Monoclinic Sc8Se6Te3S3 from first principles

This crystal was derived from Sb4Se3Te3 (R-3m; itself made from Sb2Te3 by substitution) by replacing Sb by Sc, then replacing 50% of the Te by S in an ordered pattern.

HSE06+D3: hybrid DFT (VASP), gave the structure
r2SCAN+D3(BJ): meta-GGA DFT (VASP), relaxed for itself

Computing times, on virtual CPUs of a shared Intel Xeon server
Method | k-points | One run
HSE06+D3 (VASP) | 3×2×1 | 8.1 min on 16 CPUs
r2SCAN+D3(BJ) (VASP) | 6×3×1 | 5.7 min on 4 CPUs
HLE17 (VASP) | 6×3×1 | 14 min on 2 CPUs
HSE03 (VASP) | 3×2×1 | 5.3 min on 16 CPUs
One run is the wall time to compute the 20-atom cell from scratch, at fixed geometry with those k-points, plus any analysis of its bands, orbitals and charges, which differs between methods. Semilocal runs correct the energies, forces and stresses of HSE06+D3 (VASP) for a coarse k-mesh, and a single run's time leaves them out.

Spin-orbit coupling is left out of the properties listed below, though the crystal holds Te. The formation energy's elemental references include the S8 molecule. HSE06+D3 (VASP): In tests on layered crystals, this functional mostly had a layer's own lattice within 1%, but put the layers 2 to 3% too far apart. The HSE06+D3 k-mesh is coarse, which can put its gap about 0.1 eV off.

data_Sc8Se6Te3S3
_symmetry_space_group_name_H-M 'P2/m'
_symmetry_Int_Tables_number 10
_cell_length_a 6.727
_cell_length_b 3.882
_cell_length_c 19.651
_cell_angle_alpha 90
_cell_angle_beta 96.05
_cell_angle_gamma 90
loop_
_atom_site_label
_atom_site_fract_x
_atom_site_fract_y
_atom_site_fract_z
Se1 0.1266 0.5 0.8426
Se2 0.3841 0 0.1641
Se3 0 0.5 0.5
Se4 0.5 0 0.5
Sc1 0.6796 0 0.0898
Sc2 0.2007 0.5 0.0972
Sc3 0.1859 0 0.5897
Sc4 0.2977 0.5 0.4089
S1 0.1217 0 0.3512
Te1 0.6139 0.5 0.3263
Te2 0 0 0
S2 0.5 0.5 0

At 0 K, the machine-learned potential MACE-MPA-0+D3(BJ) finds no imaginary vibration in a supercell of 80 atoms. Its HSE06+D3 energy of mixing from Sc4Se3Te3 and Sc4Se3S3 in the R-3m structure is +20 meV/atom.

Method | Band gap (eV) | Formation energy (eV/atom) | Volume per atom (Å³)
HSE06+D3 | 1.32 | n/a | 25.51
r2SCAN+D3(BJ) | 0.83 | −1.832 | 25.11

In HSE06+D3 the valence edge is mainly Te p. Rev-vdW-DF2 in the program VASP disagrees on the band gap, giving 0.44 eV. LDA in the program GPAW has no result, as it didn't converge within the allowed steps. GLLB-SC in the program GPAW has no result, as it didn't converge within the allowed steps.